Relaxed structures: Ti2In

In Ti2In, one In atom in 12 was replaced by Mg or Ga. All runs used one cell of 36 atoms, in which the atoms and the lattice relaxed.

Ti2In (Cmcm), relaxed in r2SCAN:
{"group": "Cmcm", "cell": {"a": 3.133, "b": 14.554, "c": 4.84}, "sites": [["In", "4c", 0, 0.3991, 0.25], ["Ti", "4c", 0, 0.0752, 0.25], ["Ti", "4c", 0, 0.2666, 0.75]]}

Ti2In (Cmcm), relaxed in HISS:
{"group": "Cmcm", "cell": {"a": 3.095, "b": 14.475, "c": 4.836}, "sites": [["In", "4c", 0, 0.3999, 0.75], ["Ti", "4c", 0, 0.0766, 0.75], ["Ti", "4c", 0, 0.2663, 0.25]]}

Mg substituting for In in Ti2In (Cmcm), 1 in 12, relaxed in r2SCAN:
{"group": "Imm2", "cell": {"a": 9.386, "b": 9.688, "c": 14.562}, "sites": [["In", "2b", 0, 0.5, 0.2677], ["In", "4c", 0.1662, 0, 0.7676], ["In", "4c", 0.1716, 0.5, 0.7676], ["In", "4d", 0, 0.2487, 0.066], ["In", "8e", 0.1661, 0.2499, 0.5659], ["Mg", "2a", 0, 0, 0.2675], ["Ti", "2a", 0, 0, 0.5922], ["Ti", "2a", 0, 0, 0.933], ["Ti", "2b", 0, 0.5, 0.592], ["Ti", "2b", 0, 0.5, 0.9323], ["Ti", "4c", 0.1646, 0, 0.4339], ["Ti", "4c", 0.166, 0.5, 0.091], ["Ti", "4c", 0.1669, 0, 0.0908], ["Ti", "4c", 0.1676, 0.5, 0.4334], ["Ti", "4d", 0, 0.2511, 0.7426], ["Ti", "4d", 0, 0.2514, 0.4001], ["Ti", "8e", 0.1664, 0.2506, 0.2415], ["Ti", "8e", 0.1683, 0.2509, 0.8999]]}

Mg substituting for In in Ti2In (Cmcm), 1 in 12, relaxed in PBEsol:
{"group": "Imm2", "cell": {"a": 9.268, "b": 9.616, "c": 14.47}, "sites": [["In", "2b", 0, 0.5, 0.2682], ["In", "4c", 0.1664, 0, 0.7682], ["In", "4c", 0.1711, 0.5, 0.7682], ["In", "4d", 0, 0.2489, 0.0651], ["In", "8e", 0.166, 0.2499, 0.5655], ["Mg", "2a", 0, 0, 0.268], ["Ti", "2a", 0, 0, 0.5933], ["Ti", "2a", 0, 0, 0.934], ["Ti", "2b", 0, 0.5, 0.5931], ["Ti", "2b", 0, 0.5, 0.9334], ["Ti", "4c", 0.1642, 0, 0.435], ["Ti", "4c", 0.166, 0.5, 0.0919], ["Ti", "4c", 0.1668, 0, 0.0917], ["Ti", "4c", 0.1675, 0.5, 0.4345], ["Ti", "4d", 0, 0.2509, 0.7418], ["Ti", "4d", 0, 0.2516, 0.3991], ["Ti", "8e", 0.1665, 0.2508, 0.2405], ["Ti", "8e", 0.1688, 0.2512, 0.8988]]}

Mg substituting for In in Ti2In (Cmcm), 1 in 12, relaxed in HSE06:
{"group": "Imm2", "cell": {"a": 9.303, "b": 9.716, "c": 14.555}, "sites": [["In", "2b", 0, 0.5, 0.2676], ["In", "4c", 0.1658, 0, 0.7675], ["In", "4c", 0.1703, 0.5, 0.7672], ["In", "4d", 0, 0.2487, 0.066], ["In", "8e", 0.1661, 0.2499, 0.5659], ["Mg", "2a", 0, 0, 0.2684], ["Ti", "2a", 0, 0, 0.5913], ["Ti", "2a", 0, 0, 0.9337], ["Ti", "2b", 0, 0.5, 0.5911], ["Ti", "2b", 0, 0.5, 0.9331], ["Ti", "4c", 0.1661, 0.5, 0.0908], ["Ti", "4c", 0.1667, 0, 0.0906], ["Ti", "4c", 0.1667, 0, 0.4346], ["Ti", "4c", 0.168, 0.5, 0.4337], ["Ti", "4d", 0, 0.2507, 0.7429], ["Ti", "4d", 0, 0.2511, 0.3997], ["Ti", "8e", 0.1665, 0.2504, 0.2419], ["Ti", "8e", 0.1689, 0.2508, 0.8994]]}

Mg substituting for In in Ti2In (Cmcm), 1 in 12, relaxed in HISS:
{"group": "Imm2", "cell": {"a": 9.265, "b": 9.694, "c": 14.49}, "sites": [["In", "2b", 0, 0.5, 0.2669], ["In", "4c", 0.1655, 0, 0.7665], ["In", "4c", 0.1697, 0.5, 0.7661], ["In", "4d", 0, 0.2486, 0.0669], ["In", "8e", 0.1663, 0.2499, 0.5668], ["Mg", "2a", 0, 0, 0.268], ["Ti", "2a", 0, 0, 0.5899], ["Ti", "2a", 0, 0, 0.933], ["Ti", "2b", 0, 0.5, 0.5896], ["Ti", "2b", 0, 0.5, 0.9325], ["Ti", "4c", 0.1658, 0.5, 0.09], ["Ti", "4c", 0.1665, 0, 0.0897], ["Ti", "4c", 0.1687, 0.5, 0.4328], ["Ti", "4c", 0.1688, 0, 0.4338], ["Ti", "4d", 0, 0.2505, 0.7437], ["Ti", "4d", 0, 0.2513, 0.4007], ["Ti", "8e", 0.1663, 0.2502, 0.2431], ["Ti", "8e", 0.1691, 0.2506, 0.9001]]}

Ga substituting for In in Ti2In (Cmcm), 1 in 12, relaxed in r2SCAN:
{"group": "Imm2", "cell": {"a": 9.379, "b": 9.631, "c": 14.504}, "sites": [["Ga", "2a", 0, 0, 0.2707], ["In", "2b", 0, 0.5, 0.2675], ["In", "4c", 0.1671, 0.5, 0.7678], ["In", "4c", 0.1691, 0, 0.7669], ["In", "4d", 0, 0.2511, 0.0649], ["In", "8e", 0.1674, 0.2508, 0.5659], ["Ti", "2a", 0, 0, 0.5904], ["Ti", "2a", 0, 0, 0.9329], ["Ti", "2b", 0, 0.5, 0.5925], ["Ti", "2b", 0, 0.5, 0.9331], ["Ti", "4c", 0.1621, 0, 0.095], ["Ti", "4c", 0.1629, 0, 0.4303], ["Ti", "4c", 0.1674, 0.5, 0.0906], ["Ti", "4c", 0.1675, 0.5, 0.4342], ["Ti", "4d", 0, 0.2481, 0.3998], ["Ti", "4d", 0, 0.2498, 0.7413], ["Ti", "8e", 0.1621, 0.2445, 0.2422], ["Ti", "8e", 0.1668, 0.2499, 0.8997]]}

Ga substituting for In in Ti2In (Cmcm), 1 in 12, relaxed in PBEsol:
{"group": "Imm2", "cell": {"a": 9.285, "b": 9.549, "c": 14.395}, "sites": [["Ga", "2a", 0, 0, 0.9374], ["In", "2b", 0, 0.5, 0.9343], ["In", "4c", 0.1675, 0.5, 0.4347], ["In", "4c", 0.1692, 0, 0.4338], ["In", "4d", 0, 0.251, 0.7311], ["In", "8e", 0.1674, 0.2508, 0.2324], ["Ti", "2a", 0, 0, 0.2579], ["Ti", "2a", 0, 0, 0.6001], ["Ti", "2b", 0, 0.5, 0.2599], ["Ti", "2b", 0, 0.5, 0.6002], ["Ti", "4c", 0.162, 0, 0.7623], ["Ti", "4c", 0.1623, 0, 0.0977], ["Ti", "4c", 0.1673, 0.5, 0.7578], ["Ti", "4c", 0.1674, 0.5, 0.1015], ["Ti", "4d", 0, 0.248, 0.0659], ["Ti", "4d", 0, 0.2499, 0.4076], ["Ti", "8e", 0.1619, 0.2446, 0.9082], ["Ti", "8e", 0.1672, 0.2499, 0.5658]]}

Ga substituting for In in Ti2In (Cmcm), 1 in 12, relaxed in HSE06:
{"group": "Imm2", "cell": {"a": 9.302, "b": 9.655, "c": 14.487}, "sites": [["Ga", "2a", 0, 0, 0.2702], ["In", "2b", 0, 0.5, 0.2673], ["In", "4c", 0.1675, 0.5, 0.7676], ["In", "4c", 0.1688, 0, 0.7669], ["In", "4d", 0, 0.251, 0.0651], ["In", "8e", 0.1672, 0.2507, 0.5661], ["Ti", "2a", 0, 0, 0.5899], ["Ti", "2a", 0, 0, 0.9334], ["Ti", "2b", 0, 0.5, 0.5921], ["Ti", "2b", 0, 0.5, 0.9333], ["Ti", "4c", 0.1626, 0, 0.0942], ["Ti", "4c", 0.1627, 0, 0.4308], ["Ti", "4c", 0.1675, 0.5, 0.4345], ["Ti", "4c", 0.1675, 0.5, 0.09], ["Ti", "4d", 0, 0.2482, 0.3994], ["Ti", "4d", 0, 0.25, 0.7421], ["Ti", "8e", 0.1626, 0.245, 0.2426], ["Ti", "8e", 0.1671, 0.2499, 0.8994]]}

Ga substituting for In in Ti2In (Cmcm), 1 in 12, relaxed in HISS:
{"group": "Imm2", "cell": {"a": 9.263, "b": 9.633, "c": 14.428}, "sites": [["Ga", "2a", 0, 0, 0.2698], ["In", "2b", 0, 0.5, 0.2668], ["In", "4c", 0.1672, 0.5, 0.7671], ["In", "4c", 0.1688, 0, 0.7665], ["In", "4d", 0, 0.251, 0.0656], ["In", "8e", 0.1672, 0.2507, 0.5665], ["Ti", "2a", 0, 0, 0.5892], ["Ti", "2a", 0, 0, 0.9331], ["Ti", "2b", 0, 0.5, 0.5915], ["Ti", "2b", 0, 0.5, 0.9329], ["Ti", "4c", 0.1627, 0, 0.0936], ["Ti", "4c", 0.1631, 0, 0.4303], ["Ti", "4c", 0.1674, 0.5, 0.4342], ["Ti", "4c", 0.1676, 0.5, 0.0895], ["Ti", "4d", 0, 0.2481, 0.3998], ["Ti", "4d", 0, 0.25, 0.7426], ["Ti", "8e", 0.1627, 0.245, 0.2432], ["Ti", "8e", 0.1671, 0.2499, 0.8998]]}
